Relaxed structures: SrMg2Zn9

One point defect at a time was put into SrMg2Zn9: Zn vacancy (site 1 of 3); Zn vacancy (site 2 of 3). The perfect cell has 36 atoms. Its lattice was held, and the atoms relaxed.

SrMg2Zn9 (C2/m), relaxed in r2SCAN+rVV10:
{"group": "C2/m", "cell": {"a": 9.148, "b": 5.281, "c": 8.882, "beta": 110.08}, "sites": [["Mg", "4i", 0.1432, 0, 0.4296], ["Sr", "2a", 0, 0, 0], ["Zn", "2d", 0, 0.5, 0.5], ["Zn", "4i", 0.0884, 0.5, 0.2575], ["Zn", "4i", 0.1664, 0.5, 0.9992], ["Zn", "8j", 0.1657, 0.2462, 0.7427]]}

A neutral Zn vacancy (site 1 of 3) in SrMg2Zn9 (C2/m), 36-atom cell, relaxed in r2SCAN:
{"group": "C2/m", "cell": {"a": 9.193, "b": 15.922, "c": 8.919, "beta": 110.1}, "sites": [["Mg", "4i", 0.1415, 0.5, 0.4295], ["Mg", "8j", 0.1438, 0.1674, 0.4295], ["Sr", "2b", 0, 0.5, 0], ["Sr", "4g", 0, 0.1667, 0], ["Zn", "4h", 0, 0.3332, 0.5], ["Zn", "4i", 0.0856, 0, 0.2659], ["Zn", "4i", 0.1645, 0, 0.9987], ["Zn", "8j", 0.09, 0.3346, 0.258], ["Zn", "8j", 0.1603, 0.0818, 0.7336], ["Zn", "8j", 0.1631, 0.247, 0.742], ["Zn", "8j", 0.1669, 0.3341, 0.999], ["Zn", "8j", 0.1681, 0.4179, 0.7422]]}

A neutral Zn vacancy (site 1 of 3) in SrMg2Zn9 (C2/m), 36-atom cell, relaxed in PBEsol:
{"group": "C2/m", "cell": {"a": 9.143, "b": 15.836, "c": 8.866, "beta": 110.1}, "sites": [["Mg", "4i", 0.1413, 0.5, 0.428], ["Mg", "8j", 0.1432, 0.1672, 0.428], ["Sr", "2b", 0, 0.5, 0], ["Sr", "4g", 0, 0.1668, 0], ["Zn", "4h", 0, 0.3333, 0.5], ["Zn", "4i", 0.0859, 0, 0.2666], ["Zn", "4i", 0.1641, 0, 0.9982], ["Zn", "8j", 0.09, 0.3345, 0.2577], ["Zn", "8j", 0.1601, 0.0819, 0.7329], ["Zn", "8j", 0.1633, 0.2471, 0.7423], ["Zn", "8j", 0.1671, 0.3342, 0.9991], ["Zn", "8j", 0.1683, 0.418, 0.7425]]}

A neutral Zn vacancy (site 1 of 3) in SrMg2Zn9 (C2/m), 36-atom cell, relaxed in r2SCAN+rVV10:
{"group": "C2/m", "cell": {"a": 9.148, "b": 15.844, "c": 8.882, "beta": 110.08}, "sites": [["Mg", "4i", 0.1415, 0.5, 0.4293], ["Mg", "8j", 0.1437, 0.1673, 0.4293], ["Sr", "2b", 0, 0.5, 0], ["Sr", "4g", 0, 0.1667, 0], ["Zn", "4h", 0, 0.3332, 0.5], ["Zn", "4i", 0.0856, 0, 0.266], ["Zn", "4i", 0.1644, 0, 0.9985], ["Zn", "8j", 0.0898, 0.3346, 0.2578], ["Zn", "8j", 0.1602, 0.0818, 0.7334], ["Zn", "8j", 0.1632, 0.2471, 0.7423], ["Zn", "8j", 0.167, 0.3341, 0.9991], ["Zn", "8j", 0.1681, 0.4179, 0.7425]]}

A neutral Zn vacancy (site 2 of 3) in SrMg2Zn9 (C2/m), 36-atom cell, relaxed in r2SCAN:
35
Lattice="-2.6537 -1.5321 -8.3756 0 9.1927 0 7.9611 4.5963 0" pbc="T T T"
Zn -0.002 6.132 -8.368
Zn 2.656 10.721 -8.368
Zn -1.309 0.761 -6.247
Zn 2.614 3.078 -6.22
Zn 1.319 5.321 -6.22
Zn 3.956 5.348 -6.247
Zn -1.36 5.391 -6.221
Zn 0.032 7.685 -6.218
Zn 5.312 7.679 -6.247
Zn 1.335 9.915 -6.221
Zn 4.018 9.974 -6.218
Mg -0.012 3.057 -4.78
Mg 5.308 3.079 -4.773
Mg 2.667 7.653 -4.773
Zn -0.001 6.132 -4.184
Zn 5.303 6.126 -4.198
Zn 2.656 10.722 -4.184
Mg 0.009 0.013 -3.607
Mg 2.628 4.581 -3.604
Mg 5.323 9.194 -3.607
Zn 5.272 4.571 -2.151
Zn 1.333 6.93 -2.152
Zn 3.941 6.876 -2.151
Zn 2.69 9.166 -2.153
Zn 4.014 11.478 -2.152
Zn 6.629 11.535 -2.153
Zn 1.299 2.316 -2.122
Zn 0.002 4.564 -2.122
Zn 6.666 6.913 -2.139
Sr 0 0.194 -0.008
Sr 2.489 4.501 -0.006
Zn 5.194 6.063 -0.004
Zn -0.001 6.263 -0.001
Sr 5.475 9.096 -0.008
Zn 2.77 10.657 -0.001

A neutral Zn vacancy (site 2 of 3) in SrMg2Zn9 (C2/m), 36-atom cell, relaxed in PBEsol:
35
Lattice="-2.6394 -1.5238 -8.3262 0 9.1432 0 7.9183 4.5716 -0.0001" pbc="T T T"
Zn -0.002 6.099 -8.317
Zn 2.641 10.664 -8.317
Zn -1.305 0.757 -6.227
Zn 2.606 3.065 -6.184
Zn 1.318 5.296 -6.184
Zn 3.942 5.323 -6.227
Zn -1.353 5.357 -6.184
Zn 0.028 7.643 -6.18
Zn 5.282 7.634 -6.227
Zn 1.324 9.864 -6.184
Zn 3.994 9.917 -6.18
Mg -0.012 3.041 -4.762
Mg 5.279 3.062 -4.761
Mg 2.652 7.612 -4.761
Zn 2.634 1.526 -4.155
Zn -0.001 6.089 -4.155
Zn 5.283 6.098 -4.176
Mg 0.008 0.013 -3.573
Mg 2.614 4.557 -3.57
Mg 5.294 9.143 -3.573
Zn 1.29 2.305 -2.09
Zn 0.001 4.536 -2.09
Zn 5.247 4.545 -2.143
Zn 3.921 6.843 -2.143
Zn 1.329 6.891 -2.14
Zn 6.631 6.876 -2.109
Zn 2.672 9.116 -2.14
Zn 3.993 11.42 -2.14
Zn 6.591 11.471 -2.14
Sr 0 0.183 -0.009
Sr 2.484 4.482 -0.006
Zn 5.168 6.032 -0.008
Zn 0 6.225 -0.002
Sr 5.437 9.052 -0.009
Zn 2.752 10.602 -0.002

A neutral Zn vacancy (site 2 of 3) in SrMg2Zn9 (C2/m), 36-atom cell, relaxed in r2SCAN+rVV10:
35
Lattice="-2.6407 -1.5246 -8.3426 0 9.1476 0 7.9221 4.5738 0" pbc="T T T"
Zn -0.002 6.101 -8.335
Zn 2.642 10.669 -8.335
Zn -1.305 0.757 -6.228
Zn 2.603 3.064 -6.197
Zn 1.314 5.296 -6.197
Zn 3.939 5.324 -6.229
Zn -1.353 5.364 -6.197
Zn 0.032 7.647 -6.194
Zn 5.285 7.639 -6.228
Zn 1.328 9.868 -6.197
Zn 3.997 9.925 -6.194
Mg -0.012 3.042 -4.761
Mg 5.282 3.064 -4.757
Mg 2.653 7.616 -4.757
Zn -0.001 6.1 -4.167
Zn 5.279 6.097 -4.182
Zn 2.642 10.67 -4.167
Mg 0.008 0.012 -3.591
Mg 2.616 4.56 -3.588
Mg 5.296 9.149 -3.591
Zn 1.293 2.304 -2.108
Zn 0.001 4.542 -2.108
Zn 5.248 4.549 -2.143
Zn 3.923 6.844 -2.143
Zn 1.327 6.895 -2.143
Zn 6.633 6.879 -2.125
Zn 2.675 9.122 -2.144
Zn 3.994 11.423 -2.143
Zn 6.596 11.477 -2.144
Sr 0 0.191 -0.008
Sr 2.478 4.48 -0.005
Zn 5.168 6.033 -0.004
Zn -0.001 6.232 -0.001
Sr 5.447 9.052 -0.008
Zn 2.756 10.605 -0.001
